Relaxed structures: AlP

Biaxial strain was applied to AlP in the (111) plane. Positive strain is tensile. The atoms and the rest of the lattice relaxed, so that the only stress is the imposed one.

AlP (F-43m), -0.8% biaxial strain in the (111) plane, relaxed in r2SCAN (VASP):
{"group": "R3m", "cell": {"a": 3.839, "c": 9.517}, "sites": [["Al", "3a", 0, 0, 0.9994], ["P", "3a", 0, 0, 0.7506]]}

AlP (F-43m), -0.8% biaxial strain in the (111) plane, relaxed in PBEsol (Quantum ESPRESSO):
{"group": "R3m", "cell": {"a": 3.835, "c": 9.513}, "sites": [["Al", "3a", 0, 0, 0.0007], ["P", "3a", 0, 0, 0.2493]]}

AlP (F-43m), -0.8% biaxial strain in the (111) plane, relaxed in LDA (GPAW):
{"group": "R3m", "cell": {"a": 3.814, "c": 9.461}, "sites": [["Al", "3a", 0, 0, 0.0007], ["P", "3a", 0, 0, 0.2493]]}

AlP (F-43m), -1.6% biaxial strain in the (111) plane, relaxed in r2SCAN (VASP):
{"group": "R3m", "cell": {"a": 3.808, "c": 9.557}, "sites": [["Al", "3a", 0, 0, 0.9988], ["P", "3a", 0, 0, 0.7512]]}

AlP (F-43m), -1.6% biaxial strain in the (111) plane, relaxed in PBEsol (Quantum ESPRESSO):
{"group": "R3m", "cell": {"a": 3.804, "c": 9.558}, "sites": [["Al", "3a", 0, 0, 0.9987], ["P", "3a", 0, 0, 0.7513]]}

AlP (F-43m), -1.6% biaxial strain in the (111) plane, relaxed in LDA (GPAW):
{"group": "R3m", "cell": {"a": 3.783, "c": 9.506}, "sites": [["Al", "3a", 0, 0, 0.9987], ["P", "3a", 0, 0, 0.7513]]}

AlP (F-43m), -2.4% biaxial strain in the (111) plane, relaxed in r2SCAN (VASP):
{"group": "R3m", "cell": {"a": 3.777, "c": 9.599}, "sites": [["Al", "3a", 0, 0, 0.9982], ["P", "3a", 0, 0, 0.7518]]}

AlP (F-43m), -2.4% biaxial strain in the (111) plane, relaxed in PBEsol (Quantum ESPRESSO):
{"group": "R3m", "cell": {"a": 3.773, "c": 9.603}, "sites": [["Al", "3a", 0, 0, 0.002], ["P", "3a", 0, 0, 0.248]]}

AlP (F-43m), -2.4% biaxial strain in the (111) plane, relaxed in LDA (GPAW):
{"group": "R3m", "cell": {"a": 3.752, "c": 9.552}, "sites": [["Al", "3a", 0, 0, 0.998], ["P", "3a", 0, 0, 0.752]]}

AlP (F-43m), -2.4% biaxial strain in the (111) plane, other dimensions held, relaxed in r2SCAN (VASP):
{"group": "R3m", "cell": {"a": 3.777, "c": 9.478}, "sites": [["Al", "3a", 0, 0, 0.9987], ["P", "3a", 0, 0, 0.7513]]}

AlP (F-43m), -2.4% biaxial strain in the (111) plane, other dimensions held, relaxed in PBEsol (Quantum ESPRESSO):
{"group": "R3m", "cell": {"a": 3.773, "c": 9.47}, "sites": [["Al", "3a", 0, 0, 0.0014], ["P", "3a", 0, 0, 0.2486]]}

AlP (F-43m), -2.4% biaxial strain in the (111) plane, other dimensions held, relaxed in LDA (GPAW):
{"group": "R3m", "cell": {"a": 3.752, "c": 9.418}, "sites": [["Al", "3a", 0, 0, 0.9986], ["P", "3a", 0, 0, 0.7514]]}
